Crystal record: PtNi7Si4 (Pmm2)

The starting structure is that of Ni2Si (P6_3/mmc), with 1/8 of the Ni replaced by Pt in one ordered arrangement.

The geometry is from PBEsol (VASP, 450 eV cutoff) under symmetry constraints. Values from the machine-learned potential SevenNet-0 follow a separate relaxation.

Computing times, on virtual CPUs of a shared server
Method | k-points | One run
PBEsol (VASP) | 8×6×4 | 2.3 min on 6 CPUs
SevenNet-0 | n/a | under 1 s on 1 CPU
One run is the wall time to compute the 12-atom cell from scratch, at fixed geometry with those k-points, plus any analysis of its bands, orbitals and charges, which differs between methods.

A machine-learned potential finds that this structure, once disturbed, distorts and gains at least 51 meV per atom. The density of states is a broadened average over interpolated bands, and can be 20% or more from the value at the Fermi level itself. The properties listed below are for a state with no moment on Ni.

Formation energy (eV/atom): PBEsol gives −0.565, SevenNet-0 gives −0.549
Volume per atom (Å³): PBEsol gives 11.25, SevenNet-0 gives 11.56
Density of states within 0.4 eV of E_F (states/eV per atom): PBEsol gives 0.52

It has no band gap in PBEsol, and the states at the Fermi level are mainly Ni d.

At 0 K, SevenNet-0 finds it unstable, with imaginary vibration at the zone centre (down to 63i cm⁻¹).

The crystal is orthorhombic (Pmm2). Its primitive cell in fractional coordinates:
a, b, c = 3.698, 4.883, 7.476 Å; α, β, γ = 90°, 90°, 90°
Si 0.5 0.5 0.8618
Si 0 0 0.6271
Si 0 0.5 0.3948
Si 0.5 0 0.1155
Ni 0 0.5 0.694
Ni 0.5 0 0.8064
Ni 0 0.2463 0.9866
Ni 0 0.7537 0.9866
Ni 0 0 0.3047
Ni 0.5 0.2486 0.5134
Ni 0.5 0.7514 0.5134
Pt 0.5 0.5 0.1958